Relaxed structures: Mg2SeTe

The Se and Te atoms of Mg2SeTe were arranged in different patterns on the sites that they share. All patterns used one cell of 16 atoms with 8 of these sites, and the atoms and the lattice relaxed.

Mg2SeTe (Cm), P3m1 order, relaxed in HSE06 (VASP):
{"group": "Cm", "cell": {"a": 7.608, "b": 4.392, "c": 7.132, "beta": 90.0}, "sites": [["Mg", "2a", 0.3334, 0, 0.4599], ["Mg", "2a", 0.4999, 0.5, 0.9997], ["Se", "2a", 0.3332, 0, 0.0991], ["Te", "2a", 0.0001, 0, 0.6068]]}

Mg2SeTe (started in Cm), P3m1 order, relaxed in PBEsol (VASP):
{"group": "P3m1", "cell": {"a": 4.386, "c": 7.102}, "sites": [["Mg", "1a", 0, 0, 0.4597], ["Mg", "1c", "2/3", "1/3", 0.0009], ["Se", "1a", 0, 0, 0.0977], ["Te", "1c", "2/3", "1/3", 0.6072]]}

Mg2SeTe (started in Cm), P3m1 order, relaxed in r2SCAN (VASP):
{"group": "P3m1", "cell": {"a": 4.391, "c": 7.137}, "sites": [["Mg", "1b", "1/3", "2/3", 0.9996], ["Mg", "1c", "2/3", "1/3", 0.4596], ["Se", "1c", "2/3", "1/3", 0.0992], ["Te", "1b", "1/3", "2/3", 0.607]]}

Mg2SeTe (Cm), Cm order, relaxed in HSE06 (VASP):
{"group": "Cm", "cell": {"a": 14.231, "b": 8.781, "c": 10.426, "beta": 133.02}, "sites": [["Mg", "2a", 0.407, 0, 0.3508], ["Mg", "2a", 0.4168, 0.5, 0.3338], ["Mg", "2a", 0.4912, 0, 0.0021], ["Mg", "2a", 0.4953, 0.5, 0.0144], ["Mg", "4b", 0.1625, 0.2626, 0.8254], ["Mg", "4b", 0.2264, 0.2412, 0.4908], ["Se", "2a", 0.2148, 0, 0.3371], ["Se", "2a", 0.3074, 0.5, 0.0038], ["Se", "4b", 0.0475, 0.2521, 0.4964], ["Te", "2a", 0.2246, 0.5, 0.3383], ["Te", "2a", 0.3001, 0, 0.0069], ["Te", "4b", 0.4672, 0.251, 0.8272]]}

Mg2SeTe (Cm), Cm order, relaxed in PBEsol (VASP):
{"group": "Cm", "cell": {"a": 14.176, "b": 8.765, "c": 10.399, "beta": 132.93}, "sites": [["Mg", "2a", 0.4069, 0, 0.3518], ["Mg", "2a", 0.4176, 0.5, 0.3338], ["Mg", "2a", 0.491, 0, 0.0023], ["Mg", "2a", 0.4958, 0.5, 0.014], ["Mg", "4b", 0.1633, 0.263, 0.8255], ["Mg", "4b", 0.2259, 0.2415, 0.4904], ["Se", "2a", 0.2143, 0, 0.3372], ["Se", "2a", 0.3079, 0.5, 0.0042], ["Se", "4b", 0.0469, 0.2522, 0.4963], ["Te", "2a", 0.225, 0.5, 0.3385], ["Te", "2a", 0.2998, 0, 0.0078], ["Te", "4b", 0.467, 0.2509, 0.8264]]}

Mg2SeTe (Cm), Cm order, relaxed in r2SCAN (VASP):
{"group": "Cm", "cell": {"a": 14.245, "b": 8.775, "c": 10.427, "beta": 133.05}, "sites": [["Mg", "2a", 0.4069, 0, 0.3511], ["Mg", "2a", 0.417, 0.5, 0.3338], ["Mg", "2a", 0.4911, 0, 0.0022], ["Mg", "2a", 0.4952, 0.5, 0.0144], ["Mg", "4b", 0.1624, 0.2628, 0.8254], ["Mg", "4b", 0.2262, 0.2412, 0.4906], ["Se", "2a", 0.2147, 0, 0.337], ["Se", "2a", 0.3076, 0.5, 0.0038], ["Se", "4b", 0.0476, 0.2521, 0.4965], ["Te", "2a", 0.2248, 0.5, 0.3382], ["Te", "2a", 0.3003, 0, 0.0071], ["Te", "4b", 0.4672, 0.2509, 0.8271]]}
